Relaxed structures: Ti3CN2

Films of Ti3CN2 with (010) faces were cut to different thicknesses. Each has the bulk's composition, and bare surfaces. Indices refer to the conventional cell of the ordered crystal (C2/c). On the cubic axes of the simpler crystal in which C and N aren't told apart, (010) is of the type {110}. The in-plane lattice was held at the bulk's, and all atoms relaxed.

The (010) surface of Ti3CN2 (C2/c), 4.5 Å film, relaxed in PBEsol (Quantum ESPRESSO):
12
Lattice="5.187 0.0001 0 -1.7401 4.8875 0 0 0 16.0131" pbc="T T F"
C 0.427 2.444 6.448
N 3.89 0 6.56
Ti 2.227 1.174 6.657
Ti 3.813 3.714 6.657
N 1.297 0 8.007
Ti -0.435 1.222 8.007
N 3.02 2.444 8.007
Ti 1.288 3.666 8.007
Ti 2.09 1.27 9.356
Ti -1.237 3.617 9.356
N 0.427 2.444 9.453
C 3.89 0 9.565

The (010) surface of Ti3CN2 (C2/c), 9.0 Å film, relaxed in PBEsol (Quantum ESPRESSO):
24
Lattice="5.187 0.0001 0 -1.7401 4.8875 0 0 0 20.5041" pbc="T T F"
C 0.427 2.444 6.469
N 3.89 0 6.583
Ti 2.194 1.191 6.668
Ti 3.847 3.697 6.668
Ti -0.43 1.232 7.937
Ti 1.284 3.656 7.937
N 1.297 0 7.987
N 3.02 2.444 7.974
C 3.89 0 9.498
Ti 2.163 1.22 9.513
N 0.427 2.444 9.516
Ti 3.877 3.668 9.513
C 1.297 0 11.006
Ti -0.43 1.22 10.991
N 3.02 2.444 10.988
Ti 1.283 3.667 10.991
N 3.89 0 12.517
N 0.427 2.444 12.53
Ti 2.163 1.232 12.567
Ti 3.877 3.656 12.567
Ti -0.4 1.191 13.836
Ti 1.253 3.697 13.836
N 1.297 0 13.921
C 3.02 2.444 14.036

The (010) surface of Ti3CN2 (C2/c), 13.5 Å film, relaxed in PBEsol (Quantum ESPRESSO):
36
Lattice="5.187 0.0001 0 -1.7401 4.8875 0 0 0 24.995" pbc="T T F"
C 0.427 2.444 6.476
N 3.89 0 6.59
Ti 2.193 1.19 6.682
Ti 3.847 3.698 6.682
Ti -0.431 1.234 7.934
Ti 1.284 3.653 7.934
N 1.297 0 7.987
N 3.02 2.444 7.973
C 3.89 0 9.51
Ti 2.166 1.223 9.513
N 0.427 2.444 9.527
Ti 3.874 3.665 9.513
C 1.297 0 11.006
Ti -0.415 1.208 10.982
N 3.02 2.444 11.007
Ti 1.269 3.679 10.982
N 3.89 0 12.496
Ti 2.158 1.222 12.497
N 0.427 2.444 12.499
Ti -1.305 3.666 12.497
N 1.297 0 13.988
Ti 4.732 1.236 14.013
C 3.02 2.444 13.989
Ti 1.308 3.652 14.013
N 3.89 0 15.468
Ti 2.151 1.221 15.482
C 0.427 2.444 15.485
Ti -1.297 3.666 15.482
N 1.297 0 17.022
N 3.02 2.444 17.008
Ti 4.748 1.21 17.061
Ti 1.293 3.678 17.061
Ti 2.123 1.254 18.313
Ti -1.27 3.634 18.313
N 0.427 2.444 18.405
C 3.89 0 18.519
